Relaxed structures: B3Sb2As

Films of B3Sb2As with (100) faces were cut to different thicknesses. Each has the bulk's composition, and bare surfaces. Indices refer to the conventional cell of the ordered crystal (Imm2). On the cubic axes of the simpler crystal in which Sb and As aren't told apart, (100) is of the type {110}. The in-plane lattice was held at the bulk's, and all atoms relaxed.

The (100) surface of B3Sb2As (Imm2), 3.6 Å film, relaxed in r2SCAN (VASP):
12
Lattice="5.107 0 0 0 10.8193 0 0 0 14.7958" pbc="T T F"
Sb 1.47 3.566 6.239
Sb 1.47 7.253 6.239
As 1.477 0 6.56
B 2.439 5.41 7.08
B 2.317 1.714 7.186
B 2.317 9.105 7.186
B 4.871 3.695 7.61
B 4.871 7.124 7.61
B 4.992 0 7.716
As 4.03 5.41 8.236
Sb 4.024 1.843 8.557
Sb 4.024 8.976 8.557

The (100) surface of B3Sb2As (Imm2), 3.6 Å film, relaxed in PBEsol (Quantum ESPRESSO):
12
Lattice="5.0825 0 0 0 10.769 0 0 0 14.7958" pbc="T T F"
Sb 1.467 3.559 6.264
Sb 1.467 7.21 6.264
As 1.475 0 6.52
B 2.426 5.385 7.11
B 2.3 1.708 7.183
B 2.3 9.061 7.183
B 4.842 3.677 7.613
B 4.842 7.092 7.613
B 4.967 0 7.685
As 4.016 5.385 8.275
Sb 4.008 1.825 8.532
Sb 4.008 8.944 8.532

The (100) surface of B3Sb2As (Imm2), 5.4 Å film, relaxed in r2SCAN (VASP):
18
Lattice="5.107 0 0 0 10.8193 0 0 0 16.5916" pbc="T T F"
Sb 1.275 3.609 6.24
Sb 1.275 7.21 6.24
As 1.303 0 6.364
B 2.317 1.687 6.851
B 2.478 5.41 6.912
B 2.317 9.132 6.851
B 0.357 0 8.296
Sb 4.006 1.783 8.296
B 0.098 3.718 8.296
As 3.977 5.41 8.296
B 0.098 7.102 8.296
Sb 4.006 9.036 8.296
B 2.317 1.687 9.741
B 2.478 5.41 9.679
B 2.317 9.132 9.741
As 1.303 0 10.228
Sb 1.275 3.609 10.352
Sb 1.275 7.21 10.352

The (100) surface of B3Sb2As (Imm2), 5.4 Å film, relaxed in PBEsol (Quantum ESPRESSO):
18
Lattice="5.0825 0 0 0 10.769 0 0 0 16.5916" pbc="T T F"
Sb 1.267 3.578 6.285
Sb 1.267 7.191 6.285
As 1.361 0 6.353
B 2.269 1.684 6.976
B 2.394 5.385 6.981
B 2.269 9.085 6.976
B 0.441 0 8.296
Sb 4.042 1.765 8.296
B 0.089 3.725 8.296
As 3.948 5.385 8.296
B 0.089 7.044 8.296
Sb 4.042 9.004 8.296
B 2.269 1.684 9.616
B 2.394 5.385 9.611
B 2.269 9.085 9.616
As 1.361 0 10.238
Sb 1.267 3.578 10.307
Sb 1.267 7.191 10.307

The (100) surface of B3Sb2As (Imm2), 7.2 Å film, relaxed in r2SCAN (VASP):
24
Lattice="5.107 0 0 0 10.8193 0 0 0 18.3874" pbc="T T F"
Sb 1.275 3.614 6.249
Sb 1.275 7.206 6.249
As 1.266 0 6.409
B 2.284 1.686 6.872
B 2.284 9.133 6.872
B 2.458 5.41 6.962
B 0.021 3.712 8.247
B 0.021 7.108 8.247
B 0.24 0 8.291
Sb 3.952 1.786 8.297
As 3.954 5.41 8.329
Sb 3.952 9.034 8.297
As 1.4 0 10.058
B 2.575 1.698 10.14
Sb 1.398 3.624 10.09
B 2.793 5.41 10.096
Sb 1.398 7.195 10.09
B 2.575 9.121 10.14
B 5.012 0 11.425
B 4.837 3.723 11.516
B 4.837 7.096 11.516
As 3.82 5.41 11.979
Sb 3.829 1.796 12.138
Sb 3.829 9.023 12.138

The (100) surface of B3Sb2As (Imm2), 7.2 Å film, relaxed in PBEsol (Quantum ESPRESSO):
24
Lattice="5.0825 0 0 0 10.769 0 0 0 18.3874" pbc="T T F"
Sb 1.265 3.601 6.278
Sb 1.265 7.168 6.278
As 1.258 0 6.4
B 2.27 1.685 6.888
B 2.27 9.084 6.888
B 2.437 5.385 6.986
B 0.241 0 8.282
Sb 3.938 1.778 8.296
B 0.026 3.691 8.262
As 3.937 5.385 8.344
B 0.026 7.078 8.262
Sb 3.938 8.991 8.296
As 1.396 0 10.044
B 2.567 1.693 10.126
Sb 1.397 3.607 10.092
B 2.783 5.385 10.105
Sb 1.397 7.162 10.092
B 2.567 9.076 10.126
B 4.978 0 11.401
B 4.811 3.7 11.5
B 4.811 7.069 11.5
As 3.799 5.385 11.987
Sb 3.806 1.783 12.109
Sb 3.806 8.986 12.109
